Relaxed structures: PdTaNbS6

One point defect at a time was put into PdTaNbS6: Nb interstitial; Pd interstitial; Ta interstitial. The perfect cell has 27 atoms. Its lattice was held, and the atoms relaxed.

A neutral Nb interstitial in PdTaNbS6 (Cm), 27-atom cell, relaxed in PBE+D3(BJ) (VASP):
28
Lattice="-5.7811 -4.8596 -0.0765 -5.7811 4.8596 -0.0765 4.239 0 -8.8576" pbc="T T T"
Pd -1.561 -1.62 -8.891
S -5.295 -0.014 -7.898
S 0.514 -1.62 -7.798
S 0.486 1.634 -7.822
S -8.281 -0.003 -6.878
S -2.5 1.623 -6.802
S -2.552 -1.62 -6.698
Ta -6.455 1.625 -6.486
Ta -6.485 -1.62 -6.436
Ta -0.674 -0.006 -6.409
S -5.304 -3.311 -4.917
S -5.304 0.072 -4.917
S -5.332 3.24 -4.938
S -7.745 1.546 -4.255
Nb -3.659 -1.62 -4.229
S -1.964 0.074 -4.178
S -1.95 3.24 -4.086
Nb -0.876 -1.62 -2.614
Nb -6.631 0.038 -2.626
Nb -0.85 1.582 -2.55
S -4.784 -1.62 -2.159
S -4.826 1.63 -2.222
S 0.955 -0.01 -2.146
S -7.808 -1.62 -1.234
S -2.076 -0.005 -1.162
S -7.857 1.625 -1.239
Pd -5.805 1.645 -0.102
Pd -0.023 -0.025 -0.026

A neutral Pd interstitial in PdTaNbS6 (Cm), 27-atom cell, relaxed in PBE+D3(BJ) (VASP):
28
Lattice="-5.7811 -4.8596 -0.0765 -5.7811 4.8596 -0.0765 4.239 0 -8.8576" pbc="T T T"
S -5.281 -0.028 -7.862
S 0.521 -1.62 -7.841
S 0.5 1.648 -7.786
S -8.265 0.019 -6.867
S -2.455 -1.62 -6.797
S -2.484 1.601 -6.79
Ta -6.404 1.634 -6.459
Ta -6.499 -1.62 -6.394
Ta -0.623 -0.014 -6.383
S -5.252 3.24 -4.95
S -5.387 -3.262 -4.83
S -5.387 0.022 -4.83
Pd -3.655 -1.62 -4.517
S -1.94 -3.26 -4.179
S -1.94 0.02 -4.179
S -2.068 3.24 -4.066
Nb -0.823 -1.62 -2.606
Nb -6.702 -0.013 -2.623
Nb -0.921 1.633 -2.546
S -4.866 -1.62 -2.218
S -4.832 1.6 -2.216
S 0.949 0.02 -2.14
S -7.861 -1.62 -1.18
S -7.82 1.649 -1.216
S -2.039 -0.029 -1.14
Pd -5.79 -1.62 -0.087
Pd -5.78 1.626 -0.08
Pd -5.78 4.853 -0.08

A neutral Ta interstitial in PdTaNbS6 (Cm), 27-atom cell, relaxed in PBE+D3(BJ) (VASP):
28
Lattice="-5.7811 -4.8596 -0.0765 -5.7811 4.8596 -0.0765 4.239 0 -8.8576" pbc="T T T"
Pd -1.566 -1.62 -8.901
S -5.292 -0.011 -7.891
S 0.501 -1.62 -7.792
S 0.489 1.631 -7.814
S -8.284 -0.009 -6.879
S -2.503 1.629 -6.802
S -2.575 -1.62 -6.69
Ta -6.469 1.624 -6.487
Ta -6.483 -1.62 -6.431
Ta -0.688 -0.004 -6.41
S -5.306 0.084 -4.91
S -5.343 3.24 -4.94
S 0.475 1.536 -4.834
Ta -3.67 -1.62 -4.305
S -1.98 0.082 -4.165
S -7.762 1.538 -4.241
S -1.944 3.24 -4.081
Nb -0.869 -1.62 -2.608
Nb -6.62 0.038 -2.619
Nb -0.839 1.582 -2.543
S -4.735 -1.62 -2.19
S -4.819 1.634 -2.218
S 0.962 -0.014 -2.142
S -7.805 -1.62 -1.242
S -2.068 -0.005 -1.155
S -7.849 1.625 -1.232
Pd -5.799 1.645 -0.098
Pd -5.799 4.834 -0.098
